Computed properties of BaSrHgGe (P-43m)

BaSrHgGe was modelled from BaSrHgSn (F-43m) by replacing Sn by Ge, then rearranging the Ge and Hg atoms into a pattern of space group P-43m.

Structure relaxed by r2SCAN in the program VASP. Relaxed separately: PBEsol (Quantum ESPRESSO) and the machine-learned potential SevenNet-l3i5.

Computing times, on virtual CPUs of a shared Intel Xeon server
Method | k-points | One run
r2SCAN (VASP) | 4×4×4 | not given
r2SCAN (GPAW) | 4×4×4 | 26 min on 8 CPUs
PBEsol (Quantum ESPRESSO) | 4×4×4 | not given
MS-B86bl (VASP) | 4×4×4 | not given
SevenNet-l3i5 | n/a | under 1 s on 1 CPU
One run is the wall time to compute the 16-atom cell from scratch, at fixed geometry with those k-points, plus any analysis of its bands, orbitals and charges, which differs between methods.

Cubic, P-43m (No. 215), with a = 8.007 Å
Sr 4e (0.242, 0.242, 0.758)
Ge 3d (0, 0, 1/2), 1a (0, 0, 0)
Hg 1b (1/2, 1/2, 1/2), 3c (0, 1/2, 1/2)
Ba 4e (0.242, 0.242, 0.242)

Property | Method and value
Formation energy (eV/atom) | r2SCAN gives −0.569, PBEsol gives −0.530, SevenNet-l3i5 gives −0.533
Volume per atom (Å³) | r2SCAN gives 32.09, PBEsol gives 30.63, SevenNet-l3i5 gives 33.28
Bulk modulus (GPa) | SevenNet-l3i5 gives 27

It has no band gap in r2SCAN.

At 0 K, SevenNet-l3i5 finds no imaginary vibration at the zone centre. In r2SCAN another ordering, of space group F-43m, lies 74 meV/atom lower.